Tetragonal Mg2La2Sb2C from first principles

Mg2La2Sb2C was derived from Mg2La2Sb2N (I4/mmm) by replacing N by C.

We optimised the atoms and lattice with plane-wave r2SCAN in our DFT code, keeping the symmetry. For comparison we relaxed it with PBEsol (our DFT code) and the machine-learned potential MACE-MPA-0.

Computing times, on virtual CPUs of a shared AMD EPYC server
Method | k-points | One run
r2SCAN (our DFT code) | 9×9×9 | 75 s on 1 CPU
PBEsol (our DFT code) | 9×9×9 | 44 s on 1 CPU
r2SCAN-L (VASP) | 9×9×9 | not given
r2SCAN+D3(BJ)-ATM (our DFT code) | 9×9×9 | 56 s on 1 CPU
HSE06 (our DFT code) | 7×7×7 | 99 s on 8 CPUs
MACE-MPA-0 | n/a | under 1 s on 1 CPU
One run is the wall time to compute the 7-atom cell from scratch, at fixed geometry with those k-points, plus any analysis of its bands, orbitals and charges, which differs between methods.

The formation energy's elemental references include diamond-cubic C. The density of states is a broadened average over interpolated bands, and can be 20% or more from the value at the Fermi level itself.

Property | Method and value
Formation energy (eV/atom) | r2SCAN gives −0.844, PBEsol gives −0.677, MACE-MPA-0 gives −0.671
Volume per atom (Å³) | r2SCAN gives 25.25, PBEsol gives 24.30, MACE-MPA-0 gives 24.99
Bulk modulus (GPa) | r2SCAN gives 58, PBEsol gives 60, MACE-MPA-0 gives 62
Density of states at E_F (states/eV per atom) | r2SCAN gives 0.13, PBEsol gives 0.22
Shear modulus (GPa) | r2SCAN gives 39, PBEsol gives 37, MACE-MPA-0 gives 38
Debye temperature from elasticity (K) | r2SCAN gives 298, PBEsol gives 292, MACE-MPA-0 gives 296

It has no band gap in r2SCAN, and the states at the Fermi level are mainly C p, Sb p and La d. It has none in HSE06 either.

At 0 K, PBEsol finds no imaginary vibration at the zone centre.

The crystal is tetragonal (I4/mmm). Its primitive cell in POSCAR format:
Mg2La2Sb2C
1.0
0 -4.6218 0
-4.6218 0 0
2.3109 -2.3109 -8.2734
C Mg Sb La
1 2 2 2
Direct
0 0 0
0.5 0 0
0 0.5 0
0.3641 0.6359 0.2718
0.6359 0.3641 0.7282
0.1513 0.8487 0.6974
0.8487 0.1513 0.3026